Relaxed structures: Be12Fe

In Be12Fe, one Fe atom in 4 was replaced by Ti, Cu or Pt. All runs used one cell of 52 atoms, in which the atoms and the lattice relaxed.

Be12Fe (I4/mmm), relaxed in PBEsol:
{"group": "I4/mmm", "cell": {"a": 7.109, "c": 4.061}, "sites": [["Be", "8f", 0.25, 0.25, 0.25], ["Be", "8i", 0, 0.3452, 0], ["Be", "8j", 0, 0.2089, 0.5], ["Fe", "2a", 0, 0, 0]]}

Be12Fe (I4/mmm), relaxed in HISS:
{"group": "I4/mmm", "cell": {"a": 7.107, "c": 4.037}, "sites": [["Be", "8f", 0.25, 0.25, 0.25], ["Be", "8i", 0, 0.3471, 0], ["Be", "8j", 0, 0.2083, 0.5], ["Fe", "2a", 0, 0, 0]]}

Be12Fe (I4/mmm), relaxed in HSE06:
{"group": "I4/mmm", "cell": {"a": 7.114, "c": 4.053}, "sites": [["Be", "8f", 0.25, 0.25, 0.25], ["Be", "8i", 0, 0.3465, 0], ["Be", "8j", 0, 0.2084, 0.5], ["Fe", "2a", 0, 0, 0]]}

Ti substituting for Fe in Be12Fe (I4/mmm), 1 in 4, spin-polarized, relaxed in PBEsol:
{"group": "I4/mmm", "cell": {"a": 10.123, "c": 8.197}, "sites": [["Be", "8h", 0.1727, 0.1727, 0.5], ["Be", "8h", 0.1763, 0.1763, 0], ["Be", "16k", 0.1725, 0.3275, 0.25], ["Be", "16l", 0.1039, 0.396, 0.5], ["Be", "16m", 0.1069, 0.1069, 0.2525], ["Be", "16n", 0, 0.2478, 0.1251], ["Be", "16n", 0, 0.2517, 0.3752], ["Fe", "2b", 0, 0, 0.5], ["Fe", "4d", 0, 0.5, 0.25], ["Ti", "2a", 0, 0, 0]]}

Ti substituting for Fe in Be12Fe (I4/mmm), 1 in 4, spin-polarized, relaxed in r2SCAN (doubtful):
{"group": "I4/mmm", "cell": {"a": 10.209, "c": 8.26}, "sites": [["Be", "8h", 0.1748, 0.1748, 0], ["Be", "8h", 0.1755, 0.1755, 0.5], ["Be", "16k", 0.1725, 0.3275, 0.25], ["Be", "16l", 0.1055, 0.394, 0], ["Be", "16m", 0.1078, 0.1078, 0.2522], ["Be", "16n", 0, 0.2469, 0.1245], ["Be", "16n", 0, 0.2523, 0.3751], ["Fe", "2b", 0, 0, 0.5], ["Fe", "4d", 0, 0.5, 0.25], ["Ti", "2a", 0, 0, 0]]}

Ti substituting for Fe in Be12Fe (I4/mmm), 1 in 4, spin-polarized, relaxed in HISS (doubtful):
{"group": "I4/mmm", "cell": {"a": 10.247, "c": 8.267}, "sites": [["Be", "8h", 0.1734, 0.1734, 0], ["Be", "8h", 0.1775, 0.1775, 0.5], ["Be", "16k", 0.1717, 0.3283, 0.25], ["Be", "16l", 0.1081, 0.3913, 0], ["Be", "16m", 0.108, 0.108, 0.2515], ["Be", "16n", 0, 0.2454, 0.1238], ["Be", "16n", 0, 0.2516, 0.3761], ["Fe", "2b", 0, 0, 0.5], ["Fe", "4d", 0, 0.5, 0.25], ["Ti", "2a", 0, 0, 0]]}

Ti substituting for Fe in Be12Fe (I4/mmm), 1 in 4, spin-polarized, relaxed in HSE06 (doubtful):
{"group": "I4/mmm", "cell": {"a": 10.231, "c": 8.278}, "sites": [["Be", "8h", 0.1739, 0.1739, 0], ["Be", "8h", 0.1766, 0.1766, 0.5], ["Be", "16k", 0.1719, 0.3281, 0.25], ["Be", "16l", 0.1073, 0.3923, 0], ["Be", "16m", 0.1081, 0.1081, 0.2514], ["Be", "16n", 0, 0.246, 0.124], ["Be", "16n", 0, 0.2518, 0.3756], ["Fe", "2b", 0, 0, 0.5], ["Fe", "4d", 0, 0.5, 0.25], ["Ti", "2a", 0, 0, 0]]}

Cu substituting for Fe in Be12Fe (I4/mmm), 1 in 4, relaxed in PBEsol:
{"group": "I4/mmm", "cell": {"a": 10.093, "c": 8.145}, "sites": [["Be", "8h", 0.17, 0.17, 0.5], ["Be", "8h", 0.1772, 0.1772, 0], ["Be", "16k", 0.1722, 0.3278, 0.25], ["Be", "16l", 0.1043, 0.3947, 0.5], ["Be", "16m", 0.1072, 0.1072, 0.2511], ["Be", "16n", 0, 0.2491, 0.3748], ["Be", "16n", 0, 0.254, 0.1264], ["Cu", "2a", 0, 0, 0], ["Fe", "2b", 0, 0, 0.5], ["Fe", "4d", 0, 0.5, 0.25]]}

Cu substituting for Fe in Be12Fe (I4/mmm), 1 in 4, relaxed in r2SCAN:
{"group": "I4/mmm", "cell": {"a": 10.126, "c": 8.164}, "sites": [["Be", "8h", 0.1702, 0.1702, 0.5], ["Be", "8h", 0.1774, 0.1774, 0], ["Be", "16k", 0.1723, 0.3277, 0.25], ["Be", "16l", 0.1043, 0.3947, 0.5], ["Be", "16m", 0.1071, 0.1071, 0.2512], ["Be", "16n", 0, 0.2491, 0.3748], ["Be", "16n", 0, 0.2538, 0.1263], ["Cu", "2a", 0, 0, 0], ["Fe", "2b", 0, 0, 0.5], ["Fe", "4d", 0, 0.5, 0.25]]}

Cu substituting for Fe in Be12Fe (I4/mmm), 1 in 4, relaxed in HISS:
{"group": "I4/mmm", "cell": {"a": 10.084, "c": 8.131}, "sites": [["Be", "8h", 0.1688, 0.1688, 0.5], ["Be", "8h", 0.1782, 0.1782, 0], ["Be", "16k", 0.1712, 0.3288, 0.25], ["Be", "16l", 0.1043, 0.3945, 0.5], ["Be", "16m", 0.1075, 0.1075, 0.2523], ["Be", "16n", 0, 0.2493, 0.3745], ["Be", "16n", 0, 0.2539, 0.1261], ["Cu", "2a", 0, 0, 0], ["Fe", "2b", 0, 0, 0.5], ["Fe", "4d", 0, 0.5, 0.25]]}

Cu substituting for Fe in Be12Fe (I4/mmm), 1 in 4, relaxed in HSE06:
{"group": "I4/mmm", "cell": {"a": 10.103, "c": 8.147}, "sites": [["Be", "8h", 0.1691, 0.1691, 0.5], ["Be", "8h", 0.1781, 0.1781, 0], ["Be", "16k", 0.1715, 0.3285, 0.25], ["Be", "16l", 0.1043, 0.3945, 0.5], ["Be", "16m", 0.1076, 0.1076, 0.2519], ["Be", "16n", 0, 0.2492, 0.3746], ["Be", "16n", 0, 0.2539, 0.1262], ["Cu", "2a", 0, 0, 0], ["Fe", "2b", 0, 0, 0.5], ["Fe", "4d", 0, 0.5, 0.25]]}

Pt substituting for Fe in Be12Fe (I4/mmm), 1 in 4, relaxed in PBEsol:
{"group": "I4/mmm", "cell": {"a": 10.098, "c": 8.156}, "sites": [["Be", "8h", 0.17, 0.17, 0.5], ["Be", "8h", 0.1768, 0.1768, 0], ["Be", "16k", 0.1723, 0.3277, 0.25], ["Be", "16l", 0.1043, 0.3947, 0.5], ["Be", "16m", 0.107, 0.107, 0.2522], ["Be", "16n", 0, 0.2496, 0.3751], ["Be", "16n", 0, 0.2549, 0.127], ["Fe", "2b", 0, 0, 0.5], ["Fe", "4d", 0, 0.5, 0.25], ["Pt", "2a", 0, 0, 0]]}

Pt substituting for Fe in Be12Fe (I4/mmm), 1 in 4, relaxed in r2SCAN:
{"group": "I4/mmm", "cell": {"a": 10.131, "c": 8.175}, "sites": [["Be", "8h", 0.1703, 0.1703, 0.5], ["Be", "8h", 0.1769, 0.1769, 0], ["Be", "16k", 0.1725, 0.3275, 0.25], ["Be", "16l", 0.1042, 0.3948, 0.5], ["Be", "16m", 0.1068, 0.1068, 0.2523], ["Be", "16n", 0, 0.2497, 0.3751], ["Be", "16n", 0, 0.255, 0.127], ["Fe", "2b", 0, 0, 0.5], ["Fe", "4d", 0, 0.5, 0.25], ["Pt", "2a", 0, 0, 0]]}

Pt substituting for Fe in Be12Fe (I4/mmm), 1 in 4, relaxed in HISS:
{"group": "I4/mmm", "cell": {"a": 10.087, "c": 8.13}, "sites": [["Be", "8h", 0.1687, 0.1687, 0.5], ["Be", "8h", 0.1771, 0.1771, 0], ["Be", "16k", 0.1729, 0.3271, 0.25], ["Be", "16l", 0.1042, 0.3945, 0.5], ["Be", "16m", 0.1068, 0.1068, 0.2526], ["Be", "16n", 0, 0.2496, 0.3752], ["Be", "16n", 0, 0.255, 0.1262], ["Fe", "2b", 0, 0, 0.5], ["Fe", "4d", 0, 0.5, 0.25], ["Pt", "2a", 0, 0, 0]]}

Pt substituting for Fe in Be12Fe (I4/mmm), 1 in 4, relaxed in HSE06:
{"group": "I4/mmm", "cell": {"a": 10.104, "c": 8.151}, "sites": [["Be", "8h", 0.1693, 0.1693, 0.5], ["Be", "8h", 0.177, 0.177, 0], ["Be", "16k", 0.172, 0.328, 0.25], ["Be", "16l", 0.1042, 0.3946, 0.5], ["Be", "16m", 0.1069, 0.1069, 0.2525], ["Be", "16n", 0, 0.2497, 0.375], ["Be", "16n", 0, 0.2551, 0.1268], ["Fe", "2b", 0, 0, 0.5], ["Fe", "4d", 0, 0.5, 0.25], ["Pt", "2a", 0, 0, 0]]}
